Relaxed structures: NaGeP

In NaGeP, every Na atom was replaced by Li, K or In. Each began in the structure of NaGeP, and the atoms and the lattice relaxed within its symmetry.

NaGeP (R3m), relaxed in r2SCAN:
{"group": "R3m", "cell": {"a": 3.636, "c": 17.011}, "sites": [["Ge", "3a", 0, 0, 0.8056], ["Na", "3a", 0, 0, 0.0004], ["P", "3a", 0, 0, 0.2076]]}

NaGeP (R3m), relaxed in PBEsol:
{"group": "R3m", "cell": {"a": 3.61, "c": 17.1}, "sites": [["Ge", "3a", 0, 0, 0.8054], ["Na", "3a", 0, 0, 0.0003], ["P", "3a", 0, 0, 0.2079]]}

LiGeP (R3m), relaxed in r2SCAN:
{"group": "R3m", "cell": {"a": 3.579, "c": 15.334}, "sites": [["Ge", "3a", 0, 0, 0.8027], ["Li", "3a", 0, 0, 0.9964], ["P", "3a", 0, 0, 0.2145]]}

LiGeP (R3m), relaxed in PBEsol:
{"group": "R3m", "cell": {"a": 3.552, "c": 15.212}, "sites": [["Ge", "3a", 0, 0, 0.1983], ["Li", "3a", 0, 0, 0.0036], ["P", "3a", 0, 0, 0.7845]]}

KGeP (R3m), relaxed in PBEsol:
{"group": "R3m", "cell": {"a": 3.708, "c": 18.668}, "sites": [["Ge", "3a", 0, 0, 0.8088], ["K", "3a", 0, 0, 0.001], ["P", "3a", 0, 0, 0.2038]]}

InGeP (R3m), relaxed in r2SCAN:
{"group": "R3m", "cell": {"a": 3.618, "c": 18.427}, "sites": [["Ge", "3a", 0, 0, 0.1921], ["In", "3a", 0, 0, 0.9998], ["P", "3a", 0, 0, 0.7945]]}

InGeP (R3m), held on the lattice of NaGeP, relaxed in r2SCAN:
{"group": "R3m", "cell": {"a": 3.637, "c": 17.011}, "sites": [["Ge", "3a", 0, 0, 0.8036], ["In", "3a", 0, 0, 0.001], ["P", "3a", 0, 0, 0.209]]}

InGeP (R3m), held on the lattice of NaGeP, relaxed in PBEsol:
{"group": "R3m", "cell": {"a": 3.61, "c": 17.098}, "sites": [["Ge", "3a", 0, 0, 0.1966], ["In", "3a", 0, 0, 0.9995], ["P", "3a", 0, 0, 0.7903]]}
